Relaxed structures: HgZnC4N4S4

One point defect at a time was put into HgZnC4N4S4: N vacancy; C-on-N antisite. The perfect cell has 28 atoms. Its lattice was held, and the atoms relaxed.

HgZnC4N4S4 (P1), relaxed in r2SCAN:
28
Lattice="-5.5634 -5.5634 2.2959 -5.5634 5.5634 2.2959 0 0 -9.1836" pbc="T T T"
S -1.765 -1.317 -7.813
N -5.065 1.539 -6.82
Zn -5.563 0 -5.74
N -4.025 -0.498 -4.659
N -7.102 0.498 -4.659
Hg 0 0 -4.592
C -3.075 -0.827 -4.071
C -8.052 0.827 -4.072
S -6.882 -3.798 -3.666
S -4.246 3.798 -3.666
S -1.765 -1.317 -3.221
S -9.361 1.318 -3.222
C -6.39 -2.488 -2.816
C -4.737 2.488 -2.816
N -6.061 -1.538 -2.229
N -5.065 1.539 -2.228
Zn -5.563 0 -1.148
N -4.025 -0.498 -0.068
N -7.102 0.498 -0.068
Hg 0 0 0
C -3.075 -0.827 0.52
C -8.052 0.827 0.52
S -6.882 -3.798 0.926
S -4.246 3.798 0.926
S -9.361 1.318 1.37
C -6.39 -2.488 1.776
C -4.737 2.488 1.776
N -6.061 -1.538 2.363

HgZnC4N4S4 (P1), relaxed in r2SCAN+D4:
28
Lattice="-5.5674 -5.5674 2.139 -5.5674 5.5674 2.139 0 0 -8.556" pbc="T T T"
S -1.725 -1.433 -7.252
N -5.033 1.549 -6.391
Zn -5.568 0 -5.347
N -4.018 -0.534 -4.304
Hg 0 0 -4.278
N -7.117 0.535 -4.304
C -3.056 -0.897 -3.758
C -8.079 0.897 -3.757
S -6.999 -3.842 -3.443
S -4.135 3.842 -3.443
S -1.725 -1.433 -2.974
S -9.409 1.432 -2.973
C -6.464 -2.512 -2.659
C -4.67 2.512 -2.659
N -6.103 -1.549 -2.113
N -5.033 1.549 -2.113
Zn -5.568 0 -1.069
N -4.018 -0.534 -0.026
Hg 0 0 0
N -7.117 0.535 -0.026
C -3.056 -0.897 0.52
C -8.079 0.897 0.521
S -6.999 -3.842 0.835
S -4.135 3.842 0.835
S -9.409 1.432 1.305
C -6.464 -2.512 1.619
C -4.67 2.512 1.619
N -6.103 -1.549 2.165

A neutral N vacancy in HgZnC4N4S4 (P1), 28-atom cell, spin-polarized, relaxed in r2SCAN:
27
Lattice="-5.5634 -5.5634 2.2959 -5.5634 5.5634 2.2959 0 0 -9.1836" pbc="T T T"
S -1.781 -1.244 -7.772
N -5.29 1.539 -6.713
Zn -5.85 0.076 -5.554
N -4.186 -0.427 -4.616
Hg -11.031 0.022 -4.581
Hg -0.075 0.008 -4.523
C -7.424 0.574 -4.467
C -3.212 -0.75 -4.065
S -6.74 -3.767 -3.748
S -8.639 1.047 -3.638
S -4.264 3.832 -3.621
S -1.891 -1.263 -3.235
C -6.33 -2.462 -2.847
C -4.764 2.518 -2.789
N -6.059 -1.511 -2.231
N -5.101 1.563 -2.213
Zn -5.576 0.02 -1.121
N -7.156 0.5 -0.089
N -4.049 -0.45 -0.025
C -8.091 0.811 0.53
C -3.094 -0.766 0.565
S -4.331 3.642 0.894
S -6.852 -3.739 0.964
S -9.381 1.281 1.423
C -4.896 2.421 1.817
C -6.44 -2.437 1.864
N -6.172 -1.491 2.491

A neutral N vacancy in HgZnC4N4S4 (P1), 28-atom cell, spin-polarized, relaxed in PBEsol (doubtful: it relaxed to a cell whose proportions differ from the given one's by over 8%):
27
Lattice="-5.5292 -5.5292 2.3878 -5.5292 5.5292 2.3878 0 0 -9.5513" pbc="T T T"
S -1.747 -1.112 -8.085
N -5.28 1.51 -6.977
Zn -5.801 0.061 -5.801
N -4.17 -0.396 -4.818
Hg -10.967 0.004 -4.799
Hg -0.087 0.013 -4.707
C -7.354 0.558 -4.718
C -3.198 -0.688 -4.23
S -6.618 -3.735 -3.855
S -8.581 1.022 -3.9
S -4.391 3.796 -3.77
S -1.888 -1.155 -3.353
C -6.227 -2.449 -2.912
C -4.821 2.497 -2.871
N -5.969 -1.505 -2.266
N -5.11 1.549 -2.246
Zn -5.537 0.015 -1.144
N -7.11 0.44 -0.098
N -4.01 -0.404 -0.044
C -8.048 0.716 0.549
C -3.054 -0.684 0.575
S -4.404 3.609 0.927
S -6.701 -3.709 0.989
S -9.326 1.14 1.487
C -4.924 2.395 1.892
C -6.338 -2.435 1.953
N -6.101 -1.504 2.626

A neutral N vacancy in HgZnC4N4S4 (P1), 28-atom cell, spin-polarized, relaxed in r2SCAN+D4:
27
Lattice="-5.5674 -5.5674 2.139 -5.5674 5.5674 2.139 0 0 -8.556" pbc="T T T"
S -1.759 -1.359 -7.224
N -5.213 1.557 -6.255
Zn -5.835 0.071 -5.161
N -4.17 -0.507 -4.264
Hg -0.077 0.003 -4.218
Hg -11.034 0.051 -4.239
C -7.434 0.595 -4.118
C -3.183 -0.847 -3.748
S -6.891 -3.811 -3.531
S -4.149 3.875 -3.397
S -8.649 1.11 -3.315
S -1.838 -1.381 -2.976
C -6.447 -2.48 -2.69
C -4.714 2.543 -2.643
N -6.151 -1.512 -2.113
N -5.095 1.574 -2.121
Zn -5.598 0.028 -1.047
N -4.052 -0.479 -0.006
N -7.169 0.56 -0.034
C -3.087 -0.831 0.546
C -8.127 0.913 0.524
S -4.199 3.704 0.826
S -6.966 -3.789 0.868
S -9.451 1.436 1.328
C -6.5 -2.453 1.683
C -4.798 2.458 1.688
N -6.192 -1.485 2.254

A neutral C-on-N antisite in HgZnC4N4S4 (P1), 28-atom cell, spin-polarized, relaxed in r2SCAN:
28
Lattice="-5.5634 -5.5634 2.2959 -5.5634 5.5634 2.2959 0 0 -9.1836" pbc="T T T"
S -1.81 -1.391 -7.814
N -5.004 1.509 -6.872
Zn -5.599 0.052 -5.696
N -3.987 -0.515 -4.716
C -7.115 0.592 -4.617
C -3.057 -0.842 -4.097
C -8.135 0.916 -3.965
S -4.242 3.808 -3.674
S -6.917 -3.832 -3.645
S -1.764 -1.332 -3.216
S -9.458 1.332 -3.146
C -6.403 -2.496 -2.853
C -4.693 2.497 -2.806
N -6.062 -1.524 -2.308
Hg -5.562 5.554 -2.252
N -4.99 1.546 -2.204
Zn -5.558 -0.011 -1.192
N -4.049 -0.57 -0.1
N -7.106 0.485 -0.121
Hg -0.083 -0.02 0.016
C -3.11 -0.899 0.504
C -8.044 0.822 0.481
S -6.876 -3.776 0.938
S -4.213 3.846 0.982
S -9.339 1.325 1.346
C -6.35 -2.475 1.788
C -4.696 2.494 1.771
N -5.992 -1.531 2.367

A neutral C-on-N antisite in HgZnC4N4S4 (P1), 28-atom cell, spin-polarized, relaxed in PBEsol (doubtful: it relaxed to a cell whose proportions differ from the given one's by over 8%):
28
Lattice="-5.5292 -5.5292 2.3878 -5.5292 5.5292 2.3878 0 0 -9.5513" pbc="T T T"
Hg -0.082 -0.008 -9.478
S -1.812 -1.321 -8.135
N -4.982 1.511 -7.115
Zn -5.56 0.069 -5.937
N -3.963 -0.475 -4.94
C -7.065 0.585 -4.851
C -3.037 -0.76 -4.281
C -8.077 0.872 -4.163
S -6.754 -3.814 -3.815
S -4.351 3.767 -3.826
S -1.761 -1.19 -3.337
S -9.383 1.222 -3.269
C -6.295 -2.492 -2.96
C -4.749 2.471 -2.904
N -5.994 -1.526 -2.369
Hg -5.525 5.517 -2.353
N -5.009 1.523 -2.268
Zn -5.528 -0.026 -1.239
N -7.064 0.435 -0.159
N -4.03 -0.551 -0.135
C -3.096 -0.859 0.502
C -7.998 0.743 0.479
S -6.723 -3.761 1.008
S -4.284 3.851 1.038
S -9.276 1.203 1.399
C -6.249 -2.456 1.891
C -4.713 2.501 1.869
N -5.927 -1.501 2.489

A neutral C-on-N antisite in HgZnC4N4S4 (P1), 28-atom cell, spin-polarized, relaxed in r2SCAN+D4:
28
Lattice="-5.5674 -5.5674 2.139 -5.5674 5.5674 2.139 0 0 -8.556" pbc="T T T"
S -1.753 -1.492 -7.258
N -4.977 1.517 -6.464
Zn -5.602 0.056 -5.311
N -3.985 -0.531 -4.357
C -7.129 0.623 -4.266
C -3.042 -0.901 -3.784
C -8.158 0.974 -3.644
S -4.131 3.843 -3.453
S -7.029 -3.863 -3.423
S -1.725 -1.446 -2.977
S -9.504 1.424 -2.885
C -6.477 -2.511 -2.691
C -4.635 2.521 -2.637
N -6.109 -1.528 -2.186
N -4.97 1.562 -2.068
Hg -5.57 5.554 -2.109
Zn -5.567 -0.008 -1.097
N -4.03 -0.604 -0.066
N -7.121 0.51 -0.051
Hg -0.068 -0.019 -0.007
C -3.076 -0.961 0.497
C -8.077 0.881 0.5
S -6.998 -3.816 0.841
S -4.101 3.886 0.879
S -9.401 1.431 1.286
C -6.422 -2.501 1.629
C -4.633 2.514 1.597
N -6.026 -1.548 2.17
